Magnetic moments of V2CrCo3Ga2 (Pn-3m)

The starting structure is that of V2MnCo3Ga2 (Pn-3m), with Mn replaced by Cr.

Method
VASP relaxed the atoms and the lattice in PBE, with PBE PAW potentials (V_pv, Cr_pv, Co, Ga_d), a 520 eV cutoff, Gaussian smearing of 0.1 eV and 5×5×5 k-points along the computed cell's own vectors. The spins are collinear and spin–orbit coupling is left out, so no moment has an orbital part. An atom's moment is the part within a sphere round it, so the atoms' moments needn't add up to the cell's. In a test, such moments on V to Ni lay typically 0.2 to 0.4 μB from measured ordered moments. In a test, a search of spin orders like the one below ended with antiparallel spins for three in four known antiferromagnets, and with parallel ones for seven in eight ferromagnets.

Computing times, on virtual CPUs of a shared server
Method | k-points | Work | Runs | Total CPU time
PBE (VASP) | 5×5×5 | 1 cell of 16 atoms, relaxed | 4 | 5.5 h
A total includes any relaxation, mostly from another method's geometry, and further runs for band edges, spin states, other properties or references, whose cells and meshes can differ.

The PBE formation energy is against the pure elements, each relaxed by the same method, and has no fitted corrections. In a test on known compounds, such values lay typically 0.05 eV per atom from measured enthalpies, and over 0.18 in one case of ten. It doesn't show whether the crystal is stable against other compounds.

Structure
The crystal is cubic, Pn-3m (No. 224, origin choice 1), with a = 5.783 Å. These and the sites are of the conventional cell, and the computed one has 16 atoms.

Element | Site | Position | Spin moment in PBE (μB)
V | 4b | 1/4, 1/4, 1/4 | 0.28
Cr | 2a | 0, 0, 0 | −1.33
Co | 6d | 0, 0, 1/2 | 0.64
Ga | 4c | 1/4, 1/4, 3/4 | 0.00

Results
Net spin moment of the 16-atom cell: PBE gives 2.06 μB
Formation energy: PBE gives −0.255 eV/atom
Volume: PBE gives 12.09 Å³ per atom

In PBE the state given has antiparallel spins that don't cancel, and no gap or one of under 0.1 eV. Its spins started with sizes of 2.5 μB on V, 3 μB on Cr and 2.5 μB on Co. The crystal was first relaxed from a start with parallel spins, and two other patterns of signs were then tried at that geometry. The first state is the one given. The nearest other had no atom with a moment of 0.1 μB or more, with a net moment of 0.00 μB for this cell, and lay 45 meV per atom of Co or Cr above it. An order that wasn't tried may lie lower. The relaxation kept the symmetry of the atoms and their starting spins. Any distortions of under 0.02 Å were then averaged out.